Relaxed structures: Zr2CoGe

Films of Zr2CoGe were cut with (001), (010), (100) or (110) faces. Each has the bulk's composition, and bare surfaces. Indices refer to the conventional cell of the ordered crystal (P21/m). The in-plane lattice was held at the bulk's, and all atoms relaxed.

The (001) surface of Zr2CoGe (P21/m), 13.7 Å film, relaxed in r2SCAN:
16
Lattice="5.4202 0 0 0 3.749 0 0 0 25.4693" pbc="T T F"
Zr 4.003 0.937 6.58
Ge 1.344 0.937 7.139
Co 2.897 2.812 7.625
Zr 0.045 2.812 8.866
Zr 2.857 0.937 9.643
Co 0.001 0.937 10.662
Ge 1.538 2.812 11.261
Zr 4.231 2.812 12.105
Zr 1.322 0.937 13.364
Ge 4.015 0.937 14.208
Co 0.131 2.812 14.808
Zr 2.695 2.812 15.827
Zr 0.087 0.937 16.604
Co 2.656 0.937 17.844
Ge 4.208 2.812 18.33
Zr 1.55 2.812 18.889

The (001) surface of Zr2CoGe (P21/m), 13.7 Å film, relaxed in PBEsol:
16
Lattice="5.3903 0 0 0 3.7361 0 0 0 25.4693" pbc="T T F"
Zr 3.943 0.934 6.704
Ge 1.284 0.934 7.235
Co 2.812 2.802 7.737
Zr 5.388 2.802 8.93
Zr 2.809 0.934 9.704
Co 0.023 0.934 10.706
Ge 1.523 2.802 11.299
Zr 4.194 2.802 12.111
Zr 1.328 0.934 13.358
Ge 3.999 0.934 14.17
Co 0.109 2.802 14.763
Zr 2.712 2.802 15.765
Zr 0.134 0.934 16.539
Co 2.71 0.934 17.732
Ge 4.238 2.802 18.234
Zr 1.579 2.802 18.765

The (010) surface of Zr2CoGe (P21/m), 11.2 Å film, relaxed in r2SCAN:
24
Lattice="7.5039 0.0081 0 -1.9615 5.0529 0 0 0 22.3414" pbc="T T F"
Ge 0.825 1.602 6.351
Co 4.657 1.673 6.647
Zr -0.875 3.839 6.654
Zr 2.627 3.857 6.656
Co 0.895 3.282 8.222
Zr 2.895 1.068 8.309
Zr 6.379 1.109 8.411
Ge 4.648 3.351 8.434
Ge 0.927 1.75 10.211
Zr 2.624 4.041 10.241
Co 4.61 1.702 10.265
Zr -0.861 3.945 10.274
Zr 2.919 1.02 12.1
Zr 6.404 1.116 12.068
Ge 4.615 3.311 12.131
Co 0.933 3.359 12.077
Ge 0.895 1.71 13.907
Zr -0.837 3.952 13.93
Zr 2.647 3.993 14.032
Co 4.647 1.779 14.119
Zr 2.915 1.204 15.686
Zr 6.418 1.222 15.687
Co 0.885 3.388 15.694
Ge 4.718 3.459 15.99

The (010) surface of Zr2CoGe (P21/m), 11.2 Å film, relaxed in PBEsol:
24
Lattice="7.3538 0.0001 0 -1.9276 5.0339 0 0 0 22.3414" pbc="T T F"
Ge 0.794 1.604 6.358
Co 4.565 1.671 6.651
Zr -0.869 3.843 6.667
Zr 2.582 3.874 6.657
Co 0.888 3.262 8.236
Zr 2.822 1.059 8.305
Zr 6.254 1.089 8.428
Ge 4.55 3.329 8.442
Ge 0.911 1.735 10.218
Zr 2.576 4.028 10.239
Co 4.483 1.709 10.264
Zr -0.85 3.941 10.28
Zr 2.85 1.006 12.102
Zr 6.276 1.093 12.062
Co 0.944 3.324 12.078
Ge 4.515 3.299 12.124
Ge 0.876 1.705 13.9
Zr -0.828 3.945 13.913
Zr 2.604 3.975 14.037
Co 4.538 1.772 14.105
Zr 2.844 1.16 15.684
Zr 6.295 1.191 15.674
Co 0.862 3.363 15.69
Ge 4.632 3.43 15.984

The (100) surface of Zr2CoGe (P21/m), 10.1 Å film, relaxed in r2SCAN:
16
Lattice="3.749 0 0 0 7.5039 0 0 0 20.9718" pbc="T T F"
Zr 2.812 6.265 6.635
Zr 2.812 2.95 6.659
Ge 0.937 0.862 6.885
Co 0.937 4.612 7.392
Co 2.812 0.872 8.517
Ge 2.812 4.624 8.912
Zr 0.937 2.522 9.339
Zr 0.937 6.707 9.277
Zr 2.812 1.048 11.633
Zr 2.812 4.366 11.694
Ge 0.937 6.45 12.06
Co 0.937 2.698 12.455
Co 2.812 6.462 13.579
Ge 2.812 2.708 14.087
Zr 0.937 0.62 14.313
Zr 0.937 4.808 14.336

The (100) surface of Zr2CoGe (P21/m), 10.1 Å film, relaxed in PBEsol:
16
Lattice="3.7361 0 0 0 7.3538 0 0 0 20.9718" pbc="T T F"
Zr 2.802 2.889 6.678
Zr 2.802 6.146 6.652
Ge 0.934 0.845 6.914
Co 0.934 4.522 7.394
Co 2.802 0.871 8.528
Ge 2.802 4.537 8.92
Zr 0.934 6.568 9.303
Zr 0.934 2.487 9.371
Zr 2.802 1.011 11.6
Zr 2.802 4.285 11.669
Ge 0.934 6.315 12.052
Co 0.934 2.627 12.444
Co 2.802 6.33 13.578
Ge 2.802 2.653 14.058
Zr 0.934 0.609 14.294
Zr 0.934 4.706 14.319

The (110) surface of Zr2CoGe (P21/m), 9.0 Å film, relaxed in r2SCAN:
24
Lattice="7.5039 0.0065 0 -1.9615 6.2918 0 0 0 21.4846" pbc="T T F"
Ge 4.701 5.437 6.444
Co 0.898 5.274 6.758
Zr 4.641 0.638 7.663
Zr 1.141 0.703 7.712
Zr 2.904 3.75 7.923
Zr -1.075 3.852 7.936
Co 4.62 5.255 8.943
Ge 0.932 5.314 9.108
Co 2.905 1.464 9.436
Ge 6.608 1.384 9.492
Zr 4.593 3.073 10.543
Zr 1.1 3.006 10.626
Zr -1.092 5.937 10.858
Zr 2.919 5.876 10.941
Co 6.568 1.193 12.049
Ge 2.865 1.274 11.993
Ge -0.924 3.629 12.376
Co 2.891 3.695 12.541
Zr 1.083 5.09 13.548
Zr 4.608 5.2 13.561
Zr 0.829 1.948 13.773
Zr 4.832 2.02 13.822
Co -0.89 3.668 14.726
Ge 2.811 3.512 15.041

The (110) surface of Zr2CoGe (P21/m), 9.0 Å film, relaxed in PBEsol:
24
Lattice="7.3538 0.0001 0 -1.9276 6.2688 0 0 0 21.4846" pbc="T T F"
Ge 4.606 5.408 6.438
Co 0.872 5.252 6.771
Zr 4.544 0.642 7.659
Zr 1.124 0.697 7.725
Zr 2.834 3.717 7.914
Zr -1.052 3.807 7.936
Co 4.506 5.238 8.929
Ge 0.91 5.276 9.116
Co 2.859 1.427 9.469
Ge 6.472 1.376 9.494
Zr 4.5 3.062 10.541
Zr 1.076 2.993 10.623
Zr 2.854 5.846 10.943
Zr -1.076 5.915 10.862
Co 6.423 1.212 12.016
Ge 2.81 1.263 11.991
Ge -0.91 3.632 12.369
Co 2.848 3.67 12.555
Zr 1.052 5.1 13.549
Zr 4.52 5.19 13.57
Zr 0.803 1.942 13.76
Zr 4.737 1.997 13.826
Co -0.872 3.655 14.714
Ge 2.748 3.5 15.047
